Relaxed structures from a DFT study of interstitial Li in InAs (F-43m)

They can include metastable forms, forms that only their symmetry keeps from distorting, and reference structures, such as a clean host or a free molecule. Many lattices were held, and may come from another functional.

A supercell with the defect (32 As, 32 In and 1 Li atoms, charge +1), relaxed in r2SCAN:
65
Lattice="0 12.2627 0 -12.2627 0 0 0 0 12.2627" pbc="T T T"
Li -9.197 -0.001 0
In -6.059 -0.001 0.001
In -9.198 3.137 0.001
In -3.067 3.071 0.001
In -6.126 6.131 0.001
In -0.008 6.131 0.001
In -9.198 9.122 0.001
In -3.066 9.19 0.001
In -0.074 12.261 0.001
As -10.725 1.529 1.528
As -4.585 1.546 1.544
As -7.652 4.613 1.544
As -1.533 4.6 1.53
As -10.742 7.652 1.545
As -4.597 7.664 1.529
As -7.668 10.735 1.527
As -1.546 10.719 1.544
In -9.198 -0.001 3.14
In -3.067 0 3.073
In -6.129 3.07 3.071
In -0.017 3.081 3.083
In -9.199 6.131 3.073
In -3.067 6.13 3.071
In -6.116 9.18 3.083
In -0.006 9.193 3.071
As -7.651 1.546 4.611
As -1.533 1.531 4.599
As -10.727 4.6 4.599
As -4.597 4.6 4.599
As -7.666 7.664 4.598
As -1.533 7.664 4.598
As -10.741 10.719 4.612
As -4.597 10.733 4.599
In -6.126 -0.001 6.132
In -0.007 0 6.133
In -9.198 3.071 6.132
In -3.066 3.069 6.132
In -6.128 6.131 6.132
In -0.006 6.131 6.132
In -9.198 9.19 6.132
In -3.066 9.191 6.132
As -7.651 10.719 7.65
As -10.742 1.546 7.65
As -4.597 1.531 7.662
As -7.666 4.601 7.662
As -1.533 4.6 7.662
As -10.726 7.664 7.663
As -4.597 7.664 7.662
As -1.533 10.733 7.662
In -9.198 0 9.125
In -3.066 -0.001 9.192
In -6.115 3.082 9.181
In -0.005 3.07 9.194
In -9.198 6.131 9.192
In -3.066 6.131 9.193
In -6.128 9.193 9.193
In -0.017 9.181 9.181
As -7.667 1.529 10.733
As -1.545 1.546 10.717
As -10.741 4.613 10.717
As -4.596 4.601 10.732
As -7.651 7.652 10.716
As -1.533 7.664 10.731
As -10.724 10.735 10.734
As -4.584 10.719 10.717

A supercell with the defect (108 As, 108 In and 1 Li atoms, charge +1), relaxed in r2SCAN:
217
Lattice="0 18.3941 0 -18.3941 0 0 0 0 18.3941" pbc="T T T"
In -12.186 0 0
In -6.131 0 0
In -0.078 0 0.001
In -15.328 3.143 -0.001
In -3.079 3.071 0.002
In -6.131 6.136 0
In -0.005 6.145 0.002
In -15.328 9.198 0
In -9.193 9.197 -0.001
In -3.07 9.197 0
In -12.257 12.25 0.002
In -0.006 12.249 -0.002
In -6.132 12.259 0
In -15.329 15.251 0
In -9.184 15.324 0.002
In -3.08 15.323 -0.002
Li -15.332 18.391 0.004
As -16.856 1.528 1.528
As -10.712 1.546 1.545
As -4.603 1.534 1.534
As -13.782 4.617 1.545
As -7.661 4.603 1.534
As -1.533 4.598 1.526
As -16.862 7.669 1.534
As -10.726 7.667 1.534
As -4.598 7.663 1.534
As -13.795 10.726 1.534
As -7.665 10.73 1.534
As -1.538 10.726 1.535
As -16.875 13.777 1.547
As -10.73 13.796 1.526
As -4.603 13.791 1.535
As -1.552 16.847 1.547
As -13.801 16.866 1.528
As -7.66 16.86 1.534
In -15.329 0 3.144
In -9.184 -0.002 3.07
In -3.08 0.002 3.071
In -12.256 3.072 3.071
In -6.132 3.069 3.068
In -0.019 3.084 3.084
In -15.33 6.145 3.07
In -9.195 6.134 3.066
In -3.066 6.132 3.069
In -12.26 9.196 3.068
In -6.131 9.197 3.067
In -0.003 9.198 3.069
In -15.327 12.249 3.071
In -9.197 12.262 3.069
In -3.068 12.26 3.067
In -12.245 15.31 3.084
In -6.131 15.326 3.069
In -0.007 15.322 3.073
As -13.782 1.546 4.617
As -7.661 1.534 4.603
As -1.533 1.525 4.599
As -16.855 4.598 4.598
As -10.727 4.602 4.601
As -4.598 4.599 4.599
As -13.794 7.667 4.602
As -7.664 7.664 4.6
As -1.534 7.663 4.6
As -16.864 10.726 4.603
As -10.73 10.73 4.599
As -4.6 10.729 4.6
As -13.803 13.795 4.599
As -7.665 13.794 4.6
As -1.537 13.791 4.603
As -16.875 16.847 4.617
As -10.73 16.868 4.598
As -4.603 16.859 4.603
In -12.257 -0.002 6.145
In -6.132 0 6.136
In -0.006 0.002 6.145
In -15.33 3.071 6.145
In -9.195 3.067 6.133
In -3.066 3.069 6.132
In -12.261 6.134 6.133
In -6.131 6.133 6.133
In -0.003 6.132 6.132
In -15.328 9.197 6.136
In -9.195 9.197 6.133
In -3.067 9.197 6.133
In -12.26 12.262 6.132
In -6.131 12.261 6.133
In -0.001 12.26 6.134
In -15.327 15.323 6.145
In -9.197 15.325 6.132
In -3.068 15.327 6.134
As -16.863 1.534 7.668
As -10.726 1.535 7.667
As -4.598 1.534 7.664
As -13.794 4.603 7.667
As -7.664 4.6 7.665
As -1.534 4.599 7.664
As -16.863 7.663 7.664
As -10.729 7.665 7.664
As -4.599 7.664 7.665
As -13.795 10.73 7.664
As -7.664 10.729 7.665
As -1.534 10.729 7.665
As -16.864 13.791 7.668
As -10.73 13.795 7.664
As -4.6 13.794 7.665
As -13.795 16.86 7.668
As -7.665 16.86 7.664
As -1.538 16.859 7.668
In -15.328 0 9.197
In -9.193 0.001 9.197
In -3.07 0 9.197
In -12.259 3.069 9.195
In -6.131 3.068 9.197
In -0.003 3.069 9.198
In -15.328 6.136 9.197
In -9.195 6.134 9.197
In -3.067 6.133 9.197
In -12.26 9.197 9.197
In -6.131 9.197 9.197
In -0.002 9.197 9.197
In -15.328 12.259 9.197
In -9.195 12.261 9.197
In -3.067 12.261 9.197
In -12.26 15.326 9.198
In -6.131 15.327 9.197
In -0.003 15.326 9.196
As -13.794 1.534 10.725
As -7.665 1.534 10.73
As -1.537 1.534 10.727
As -16.863 4.603 10.727
As -10.729 4.6 10.73
As -4.599 4.6 10.73
As -13.794 7.664 10.73
As -7.664 7.665 10.73
As -1.534 7.665 10.73
As -16.863 10.73 10.731
As -10.729 10.73 10.73
As -4.599 10.729 10.73
As -13.794 13.792 10.727
As -7.664 13.794 10.73
As -1.534 13.795 10.731
As -16.862 16.86 10.726
As -10.726 16.86 10.727
As -4.598 16.86 10.731
In -12.257 0.003 12.248
In -15.326 3.071 12.249
In -15.331 15.323 12.249
In -0.005 18.392 12.249
In -6.131 0.001 12.258
In -9.196 3.069 12.261
In -3.067 3.067 12.26
In -12.259 6.133 12.261
In -6.131 6.134 12.261
In -0.001 6.134 12.26
In -15.328 9.197 12.258
In -9.195 9.198 12.261
In -3.067 9.197 12.261
In -12.261 12.261 12.26
In -6.131 12.261 12.261
In -0.003 12.262 12.262
In -9.195 15.328 12.26
In -3.067 15.325 12.262
As -16.874 1.546 13.777
As -10.73 1.527 13.795
As -4.601 1.535 13.791
As -13.802 4.599 13.795
As -7.664 4.599 13.795
As -1.536 4.601 13.793
As -16.863 7.667 13.792
As -10.729 7.664 13.795
As -4.599 7.665 13.795
As -13.794 10.727 13.791
As -7.664 10.73 13.795
As -1.534 10.73 13.795
As -16.855 13.796 13.796
As -10.727 13.793 13.793
As -4.599 13.794 13.795
As -13.782 16.849 13.777
As -7.661 16.86 13.792
As -1.533 16.868 13.796
In -15.328 0 15.251
In -9.183 0.003 15.322
In -3.079 -0.002 15.323
In -12.244 3.084 15.31
In -6.13 3.069 15.325
In -0.005 3.072 15.322
In -15.326 6.146 15.323
In -9.195 6.133 15.325
In -3.067 6.134 15.327
In -12.259 9.199 15.325
In -6.131 9.198 15.326
In -0.002 9.196 15.325
In -15.33 12.25 15.323
In -9.195 12.261 15.327
In -3.066 12.262 15.326
In -12.256 15.323 15.322
In -6.132 15.326 15.325
In -0.019 15.31 15.311
As -1.551 1.546 16.848
As -16.874 4.617 16.848
As -13.782 13.778 16.848
As -10.712 16.849 16.848
As -13.8 1.528 16.866
As -7.66 1.534 16.86
As -10.73 4.599 16.868
As -4.601 4.603 16.859
As -13.794 7.669 16.86
As -7.664 7.664 16.86
As -1.537 7.667 16.86
As -16.862 10.726 16.86
As -10.726 10.727 16.859
As -4.598 10.73 16.861
As -7.661 13.792 16.86
As -1.533 13.795 16.869
As -16.857 16.866 16.866
As -4.603 16.86 16.86
In -9.183 3.072 18.391
In -12.257 6.146 18.391

A supercell with the defect (32 As, 32 In and 1 Li atoms, charge +1), relaxed in HSE06 with r2SCAN's correction to the forces for the k-mesh:
65
Lattice="0 12.2189 0 -12.2189 0 0 0 0 12.2189" pbc="T T T"
In -6.042 -0.001 0.001
In -9.164 3.121 0
In -3.056 3.058 0.001
In -6.105 6.109 0
In -0.006 6.108 0.001
In -9.165 9.092 0
In -3.055 9.159 0
Li -9.164 12.218 0
In -0.07 12.217 0.001
As -10.688 1.524 1.524
As -4.571 1.539 1.538
As -7.626 4.595 1.537
As -1.529 4.584 1.523
As -10.703 7.625 1.539
As -4.58 7.637 1.523
As -7.64 10.694 1.523
As -1.539 10.681 1.538
In -3.056 0 3.06
In -6.107 3.059 3.059
In -0.019 3.073 3.074
In -9.165 6.109 3.06
In -3.057 6.108 3.06
In -6.092 9.146 3.074
In -0.005 9.16 3.06
In -9.165 12.218 3.124
As -7.625 1.539 4.593
As -1.528 1.525 4.583
As -10.688 4.584 4.583
As -4.581 4.583 4.583
As -7.64 7.636 4.582
As -1.528 7.636 4.582
As -10.702 10.681 4.594
As -4.58 10.695 4.583
In -6.105 0 6.109
In -0.006 0 6.111
In -9.165 3.059 6.11
In -3.055 3.059 6.11
In -6.105 6.11 6.109
In -0.005 6.109 6.11
In -9.164 9.159 6.11
In -3.055 9.158 6.109
As -10.702 1.54 7.625
As -4.58 1.525 7.635
As -7.639 4.585 7.634
As -1.528 4.584 7.635
As -10.687 7.637 7.635
As -4.58 7.637 7.635
As -7.625 10.682 7.625
As -1.528 10.695 7.635
In -9.165 0 9.097
In -6.091 3.074 9.146
In -0.019 9.146 9.146
In -3.055 0 9.159
In -0.005 3.059 9.161
In -9.165 6.109 9.159
In -3.055 6.11 9.159
In -6.106 9.161 9.16
As -7.638 1.525 10.694
As -1.538 1.539 10.68
As -10.702 4.595 10.68
As -4.579 4.585 10.694
As -7.624 7.625 10.679
As -1.528 7.636 10.694
As -10.687 10.695 10.695
As -4.569 10.682 10.68

A supercell with the defect (32 As, 32 In and 1 Li atoms, charge +1), relaxed in PBEsol with r2SCAN's correction to the forces for the k-mesh:
65
Lattice="0 12.2452 0 -12.2452 0 0 0 0 12.2452" pbc="T T T"
In -6.058 -0.001 0.001
In -9.184 3.126 0
In -3.062 3.064 0
In -6.119 6.122 0
In -0.005 6.122 0
In -9.184 9.113 0
In -3.062 9.18 0
Li -9.188 12.24 0.005
In -0.069 12.244 0.001
As -10.714 1.53 1.53
As -4.58 1.543 1.541
As -7.641 4.605 1.541
As -1.533 4.594 1.526
As -10.727 7.641 1.542
As -4.589 7.652 1.526
As -7.654 10.715 1.53
As -1.543 10.703 1.543
In -3.063 0 3.065
In -6.119 3.066 3.065
In -0.02 3.082 3.082
In -9.185 6.122 3.066
In -3.063 6.122 3.066
In -6.103 9.164 3.082
In -0.005 9.179 3.067
In -9.185 12.244 3.13
As -7.641 1.544 4.602
As -1.531 1.527 4.592
As -10.71 4.595 4.594
As -4.59 4.593 4.593
As -7.657 7.653 4.593
As -1.532 7.652 4.592
As -10.726 10.703 4.605
As -4.589 10.72 4.594
In -6.12 0 6.123
In -0.005 0 6.124
In -9.184 3.065 6.123
In -3.061 3.063 6.122
In -6.12 6.122 6.123
In -0.005 6.123 6.123
In -9.183 9.18 6.124
In -3.061 9.179 6.123
As -10.726 1.544 7.641
As -7.641 10.705 7.641
As -4.589 1.527 7.651
As -7.657 4.595 7.651
As -1.532 4.594 7.65
As -10.709 7.652 7.651
As -4.59 7.653 7.651
As -1.533 10.72 7.651
In -9.185 0.001 9.119
In -3.061 0.001 9.181
In -6.103 3.082 9.164
In -0.005 3.067 9.179
In -9.184 6.122 9.181
In -3.062 6.123 9.18
In -6.118 9.181 9.179
In -0.02 9.165 9.164
As -7.652 1.531 10.714
As -1.541 1.544 10.702
As -10.725 4.604 10.703
As -4.589 4.595 10.718
As -7.639 7.642 10.701
As -1.532 7.653 10.717
As -10.713 10.715 10.715
As -4.579 10.704 10.703
